Relaxed structures: Sc4PSb3

In Sc4PSb3, every Sc atom was replaced by Ti, Y or Er. Each began in the structure of Sc4PSb3, and the atoms and the lattice relaxed within its symmetry.

Sc4PSb3 (Cmmm), relaxed in PBEsol (our DFT code):
{"group": "Cmmm", "cell": {"a": 8.075, "b": 11.337, "c": 3.978}, "sites": [["P", "2d", 0, 0, 0.5], ["Sb", "2c", 0, 0.5, 0.5], ["Sb", "4e", 0.25, 0.25, 0], ["Sc", "4g", 0.2289, 0, 0], ["Sc", "4j", 0, 0.2382, 0.5]]}

Sc4PSb3 (Cmmm), relaxed in LDA (CP2K):
{"group": "Cmmm", "cell": {"a": 7.994, "b": 11.23, "c": 3.943}, "sites": [["P", "2d", 0, 0, 0.5], ["Sb", "2c", 0, 0.5, 0.5], ["Sb", "4e", 0.25, 0.25, 0], ["Sc", "4g", 0.2293, 0, 0], ["Sc", "4j", 0, 0.2385, 0.5]]}

Ti4PSb3 (Cmmm), relaxed in r2SCAN (our DFT code):
{"group": "Cmmm", "cell": {"a": 7.79, "b": 10.973, "c": 3.76}, "sites": [["P", "2d", 0, 0, 0.5], ["Sb", "2c", 0, 0.5, 0.5], ["Sb", "4e", 0.25, 0.25, 0], ["Ti", "4g", 0.208, 0, 0], ["Ti", "4j", 0, 0.2179, 0.5]]}

Ti4PSb3 (Cmmm), relaxed in HSE06 (our DFT code):
{"group": "Cmmm", "cell": {"a": 7.739, "b": 10.904, "c": 3.727}, "sites": [["P", "2d", 0, 0, 0.5], ["Sb", "2c", 0, 0.5, 0.5], ["Sb", "4e", 0.25, 0.25, 0], ["Ti", "4g", 0.2062, 0, 0], ["Ti", "4j", 0, 0.2163, 0.5]]}

Y4PSb3 (Cmmm), relaxed in PBEsol (our DFT code):
{"group": "Cmmm", "cell": {"a": 8.506, "b": 11.983, "c": 4.219}, "sites": [["P", "2d", 0, 0, 0.5], ["Sb", "2c", 0, 0.5, 0.5], ["Sb", "4e", 0.25, 0.25, 0], ["Y", "4g", 0.2333, 0, 0], ["Y", "4j", 0, 0.2409, 0.5]]}

Y4PSb3 (Cmmm), relaxed in HSE06 (our DFT code):
{"group": "Cmmm", "cell": {"a": 8.606, "b": 12.126, "c": 4.269}, "sites": [["P", "2d", 0, 0, 0.5], ["Sb", "2c", 0, 0.5, 0.5], ["Sb", "4e", 0.25, 0.25, 0], ["Y", "4g", 0.2345, 0, 0], ["Y", "4j", 0, 0.2416, 0.5]]}

Y4PSb3 (Cmmm), held on the lattice of Sc4PSb3, relaxed in PBEsol (our DFT code):
{"group": "Cmmm", "cell": {"a": 8.075, "b": 11.337, "c": 3.978}, "sites": [["P", "2d", 0, 0, 0.5], ["Sb", "2c", 0, 0.5, 0.5], ["Sb", "4e", 0.25, 0.25, 0], ["Y", "4g", 0.2327, 0, 0], ["Y", "4j", 0, 0.241, 0.5]]}

Y4PSb3 (Cmmm), held on the lattice of Sc4PSb3, relaxed in HSE06 (our DFT code):
{"group": "Cmmm", "cell": {"a": 8.148, "b": 11.464, "c": 4.027}, "sites": [["P", "2d", 0, 0, 0.5], ["Sb", "2c", 0, 0.5, 0.5], ["Sb", "4e", 0.25, 0.25, 0], ["Y", "4g", 0.2335, 0, 0], ["Y", "4j", 0, 0.2414, 0.5]]}
